Crystal record: Ca2Ni2ZnPb6 (Cmcm)

The starting structure is that of Ca2Zn3Sn6 (Cmcm), with the Zn on one of its sites replaced by Ni, and Sn replaced by Pb.

VASP relaxed the atoms and the lattice in PBE, with PBE PAW potentials (Ca_pv, Ni_pv, Zn, Pb_d), a 520 eV cutoff, Gaussian smearing of 0.1 eV and 4×4×4 k-points along the computed cell's own vectors. The spins are collinear and spin–orbit coupling is left out, so no moment has an orbital part. An atom's moment is the part within a sphere round it, so the atoms' moments needn't add up to the cell's.

Computing times, on virtual CPUs of a shared Intel Xeon server
Method | k-points | Work | Runs | Total CPU time
PBE (VASP) | 4×4×4 | 1 cell of 22 atoms, relaxed | 5 | 18 h
A total includes any relaxation, mostly from another method's geometry, and further runs for band edges, spin states, other properties or references, whose cells and meshes can differ.

A machine-learned potential finds that the relaxed structure, once disturbed, distorts and gains about 30 meV per atom or more. The PBE formation energy is against the pure elements, each relaxed by the same method, and has no fitted corrections. In a test on known compounds, such values lay typically 0.05 eV per atom from measured enthalpies, and over 0.18 in one case of ten. It doesn't show whether the crystal is stable against other compounds.

Property | Method and value
Net spin moment of the 22-atom cell | PBE gives 0.00 μB
Formation energy | PBE gives −0.089 eV/atom
Volume | PBE gives 26.46 Å³ per atom

In PBE the state given has no atom with a moment of 0.1 μB or more, and no gap or one of under 0.1 eV. Its spins started with sizes of 1.5 μB on Ni. The crystal was first relaxed from a start with parallel spins, and two other patterns of signs were then tried at that geometry. Both ended with much the same moments as the first. An order that wasn't tried may lie lower. The relaxation kept the symmetry of the atoms and their starting spins. Any distortions of under 0.02 Å were then averaged out.

The crystal is orthorhombic, Cmcm (No. 63), with a = 6.567 Å, b = 26.984 Å, c = 6.570 Å. These and the sites are of the conventional cell, and the computed one has 22 atoms.

Element | Site | Position | Spin moment in PBE (μB)
Ca | 4c | 0, 0.5834, 1/4 | 0.00
Ca | 4c | 0, 0.0871, 3/4 | 0.00
Ni | 8e | 0.2978, 0, 0 | 0.00
Zn | 4c | 0, 0.1339, 1/4 | 0.00
Pb | 16h | 0.2398, 0.3085, 0.0098 | 0.00
Pb | 4c | 0, 0.0333, 1/4 | 0.00
Pb | 4c | 0, 0.4391, 1/4 | 0.00